Cubic Sr3ZnO from first principles

Sr3ZnO was modelled from Ca3ZnO (Pm-3m) by replacing Ca by Sr.

How was it computed?
r2SCAN: meta-GGA DFT (our DFT code), gave the structure
PBEsol: plane-wave DFT (our DFT code), relaxed for itself

Computing times, on virtual CPUs of a shared AMD EPYC server
Method | k-points | One run
r2SCAN (our DFT code) | 8×8×8 | 29 s on 1 CPU
PBEsol (our DFT code) | 8×8×8 | 19 s on 1 CPU
SCAN (VASP) | 8×8×8 | not given
rMS-RPBEl (VASP) | 8×8×8 | not given
HSE06 (our DFT code) | 7×7×7 | 33 s on 4 CPUs
One run is the wall time to compute the 5-atom cell from scratch, at fixed geometry with those k-points, plus any analysis of its bands, orbitals and charges, which differs between methods.

A machine-learned potential finds that this structure, once disturbed, distorts and gains at least 11 meV per atom. The plasma energy is the unscreened one, from the bands' slopes on the Fermi surface, which was sampled on a fine grid of its own, and not on the k-mesh. It is not the plasmon's energy, which is shifted by transitions between bands. Among metals that have been measured, Drude fits to optical data mostly come within 10% of such values for simple and noble metals. They are up to about 40% lower for transition metals and their compounds, and lower still for strongly correlated ones. The product ρλ of resistivity and mean free path follows from the Fermi surface alone, which was sampled on a fine grid of its own, and not on the k-mesh. It assumes one mean free path λ for all electrons, and gives neither ρ nor λ by itself. The smaller it is, the less resistivity a thin film's or wire's surfaces add. As a guide to real films it is rough: among metals that have been measured, fits to resistivity against thickness match it for some, and are larger for most, at times tenfold.

Where are the atoms?
data_Sr3ZnO
_symmetry_space_group_name_H-M 'Pm-3m'
_symmetry_Int_Tables_number 221
_cell_length_a 5.158
_cell_length_b 5.158
_cell_length_c 5.158
_cell_angle_alpha 90
_cell_angle_beta 90
_cell_angle_gamma 90
loop_
_atom_site_label
_atom_site_fract_x
_atom_site_fract_y
_atom_site_fract_z
O1 0.5 0.5 0.5
Sr1 0 0.5 0.5
Zn1 0 0 0

What is known of its stability?
At 0 K, PBEsol finds no imaginary vibration at the zone centre, though the machine-learned potential MACE-MPA-0 finds it unstable, with imaginary vibration in a supercell of 40 atoms (down to 38i cm⁻¹).

What does the calculation predict?
Property | r2SCAN | PBEsol
Formation energy (eV/atom) | −1.192 | −1.112
Volume per atom (Å³) | 27.45 | 26.52
Drude plasma energy (mean over directions), in eV | 3.11 | 2.94
Resistivity times mean free path, ρλ (mean over directions), in 10⁻¹⁶ Ω m² | 19.7 | 20.3

It has no band gap in r2SCAN, and the states at the Fermi level are mainly Sr d and Zn p. It has none in HSE06 either.